Relaxed structures: AgNCO

The C and O atoms of AgNCO were arranged in different patterns on the sites that they share. All patterns used one cell of 16 atoms with 8 of these sites, and the atoms and the lattice relaxed.

AgNCO (P21/m), relaxed in r2SCAN+D3(BJ) (VASP):
{"group": "P2_1/m", "cell": {"a": 3.614, "b": 5.842, "c": 5.765, "beta": 108.13}, "sites": [["Ag", "2a", 0, 0, 0], ["C", "2e", 0.1438, 0.25, 0.2878], ["N", "2e", 0.2518, 0.25, 0.503], ["O", "2e", 0.3654, 0.25, 0.7294]]}

AgNCO (P21/m), relaxed in HSE06+D3 (VASP) (doubtful: it relaxed to a cell whose proportions differ from the given one's by over 8%):
{"group": "P2_1/m", "cell": {"a": 4.024, "b": 5.853, "c": 5.763, "beta": 110.38}, "sites": [["Ag", "2a", 0, 0, 0], ["C", "2e", 0.1465, 0.25, 0.293], ["N", "2e", 0.2547, 0.25, 0.5096], ["O", "2e", 0.3687, 0.25, 0.7374]]}

AgNCO (Pm), relaxed in r2SCAN+D3(BJ) (VASP):
{"group": "Pm", "cell": {"a": 3.341, "b": 6.039, "c": 5.592, "beta": 106.06}, "sites": [["Ag", "2c", 0.0162, 0.2549, 0.0287], ["C", "1a", 0.2142, 0, 0.3187], ["C", "1b", 0.7028, 0.5, 0.2244], ["N", "1a", 0.2928, 0, 0.5371], ["N", "1b", 0.7095, 0.5, 0.4377], ["O", "1a", 0.3735, 0, 0.7714], ["O", "1b", 0.6748, 0.5, 0.6532]]}

AgNCO (Pm), relaxed in HSE06+D3 (VASP):
{"group": "Pm", "cell": {"a": 3.563, "b": 6.227, "c": 5.596, "beta": 106.14}, "sites": [["Ag", "2c", 0.9587, 0.2452, 0.024], ["C", "1a", 0.1996, 0, 0.3079], ["C", "1b", 0.7738, 0.5, 0.2479], ["N", "1a", 0.2888, 0, 0.525], ["N", "1b", 0.7444, 0.5, 0.4511], ["O", "1a", 0.3765, 0, 0.7571], ["O", "1b", 0.6995, 0.5, 0.6631]]}

AgNCO (Pm), relaxed in PBEsol+D3(BJ) (SIESTA):
{"group": "Pm", "cell": {"a": 3.162, "b": 5.947, "c": 5.461, "beta": 101.28}, "sites": [["Ag", "2c", 0.0553, 0.2614, 0.0317], ["C", "1a", 0.1967, 0, 0.3144], ["C", "1b", 0.6501, 0.5, 0.2129], ["N", "1a", 0.3174, 0, 0.5378], ["N", "1b", 0.6674, 0.5, 0.4391], ["O", "1a", 0.4465, 0, 0.7737], ["O", "1b", 0.6113, 0.5, 0.6587]]}

AgNCO (P-1), relaxed in r2SCAN+D3(BJ) (VASP):
{"group": "P-1", "cell": {"a": 5.685, "b": 6.523, "c": 6.55, "alpha": 100.49, "beta": 96.49, "gamma": 94.28}, "sites": [["Ag", "1a", 0, 0, 0], ["Ag", "1b", 0, 0, 0.5], ["Ag", "2i", 0.0403, 0.3604, 0.317], ["C", "2i", 0.198, 0.7325, 0.4565], ["C", "2i", 0.2878, 0.2299, 0.1025], ["N", "2i", 0.3972, 0.7231, 0.4187], ["N", "2i", 0.484, 0.275, 0.0725], ["O", "2i", 0.3142, 0.6766, 0.9643], ["O", "2i", 0.4026, 0.2946, 0.6271]]}

AgNCO (P-1), relaxed in rev-vdW-DF2 (VASP):
{"group": "P-1", "cell": {"a": 5.765, "b": 6.536, "c": 6.644, "alpha": 101.03, "beta": 96.79, "gamma": 93.8}, "sites": [["Ag", "1a", 0, 0, 0], ["Ag", "1b", 0, 0, 0.5], ["Ag", "2i", 0.0377, 0.3596, 0.3189], ["C", "2i", 0.189, 0.7265, 0.4538], ["C", "2i", 0.2799, 0.2332, 0.1047], ["N", "2i", 0.3879, 0.7244, 0.4182], ["N", "2i", 0.4749, 0.2763, 0.0761], ["O", "2i", 0.3255, 0.6771, 0.9597], ["O", "2i", 0.4137, 0.2874, 0.6269]]}

AgNCO (P-1), relaxed in HSE06+D3 (VASP):
{"group": "P-1", "cell": {"a": 5.703, "b": 6.579, "c": 6.859, "alpha": 100.69, "beta": 94.39, "gamma": 95.51}, "sites": [["Ag", "1a", 0, 0, 0], ["Ag", "1b", 0, 0, 0.5], ["Ag", "2i", 0.0358, 0.3582, 0.3158], ["C", "2i", 0.1997, 0.7353, 0.4616], ["C", "2i", 0.2869, 0.2318, 0.1078], ["N", "2i", 0.3952, 0.7264, 0.4181], ["N", "2i", 0.4829, 0.2749, 0.0776], ["O", "2i", 0.3136, 0.6796, 0.9572], ["O", "2i", 0.4063, 0.2876, 0.6298]]}

AgNCO (P-1), relaxed in PBEsol+D3(BJ) (SIESTA):
{"group": "P-1", "cell": {"a": 5.727, "b": 6.302, "c": 6.341, "alpha": 98.72, "beta": 92.29, "gamma": 97.65}, "sites": [["Ag", "1a", 0, 0, 0], ["Ag", "1c", 0, 0.5, 0], ["Ag", "2i", 0.0366, 0.3104, 0.3719], ["C", "2i", 0.1881, 0.4456, 0.7205], ["C", "2i", 0.2774, 0.0999, 0.2286], ["N", "2i", 0.3963, 0.4196, 0.7255], ["N", "2i", 0.477, 0.071, 0.2722], ["O", "2i", 0.324, 0.9688, 0.6784], ["O", "2i", 0.4012, 0.6217, 0.282]]}

AgNCO (Cm), relaxed in r2SCAN+D3(BJ) (VASP):
{"group": "Cm", "cell": {"a": 6.774, "b": 11.935, "c": 5.606, "beta": 103.15}, "sites": [["Ag", "4b", 0.3566, 0.3667, 0.9868], ["Ag", "4b", 0.3822, 0.1214, 0.9875], ["C", "2a", 0.2618, 0.5, 0.7139], ["C", "2a", 0.2702, 0, 0.202], ["C", "4b", 0.4851, 0.238, 0.7613], ["N", "2a", 0.2289, 0, 0.3963], ["N", "2a", 0.2477, 0.5, 0.5005], ["N", "4b", 0.0112, 0.2464, 0.5626], ["O", "2a", 0.178, 0, 0.5914], ["O", "2a", 0.2368, 0.5, 0.2745], ["O", "4b", 0.0532, 0.2296, 0.3625]]}

AgNCO (Cm), relaxed in rev-vdW-DF2 (VASP):
{"group": "Cm", "cell": {"a": 6.925, "b": 12.042, "c": 5.61, "beta": 101.9}, "sites": [["Ag", "4b", 0.345, 0.3635, 0.9826], ["Ag", "4b", 0.387, 0.1207, 0.9873], ["C", "2a", 0.2674, 0.5, 0.7194], ["C", "2a", 0.2861, 0, 0.2081], ["C", "4b", 0.4762, 0.2385, 0.7578], ["N", "2a", 0.2348, 0, 0.398], ["N", "2a", 0.254, 0.5, 0.5053], ["N", "4b", 0.0076, 0.2445, 0.5606], ["O", "2a", 0.1759, 0, 0.5891], ["O", "2a", 0.2437, 0.5, 0.2789], ["O", "4b", 0.0533, 0.2254, 0.3624]]}

AgNCO (Cm), relaxed in PBEsol+D3(BJ) (SIESTA):
{"group": "Cm", "cell": {"a": 6.41, "b": 11.656, "c": 5.643, "beta": 103.32}, "sites": [["Ag", "4b", 0.3664, 0.1258, 0.9886], ["Ag", "4b", 0.3781, 0.374, 0.9818], ["C", "2a", 0.2328, 0, 0.1852], ["C", "2a", 0.2421, 0.5, 0.7033], ["C", "4b", 0.0094, 0.2601, 0.7792], ["N", "2a", 0.2174, 0, 0.3973], ["N", "2a", 0.2285, 0.5, 0.4864], ["N", "4b", 0.0214, 0.2506, 0.5677], ["O", "2a", 0.1782, 0, 0.5999], ["O", "2a", 0.215, 0.5, 0.2593], ["O", "4b", 0.0677, 0.2397, 0.3671]]}
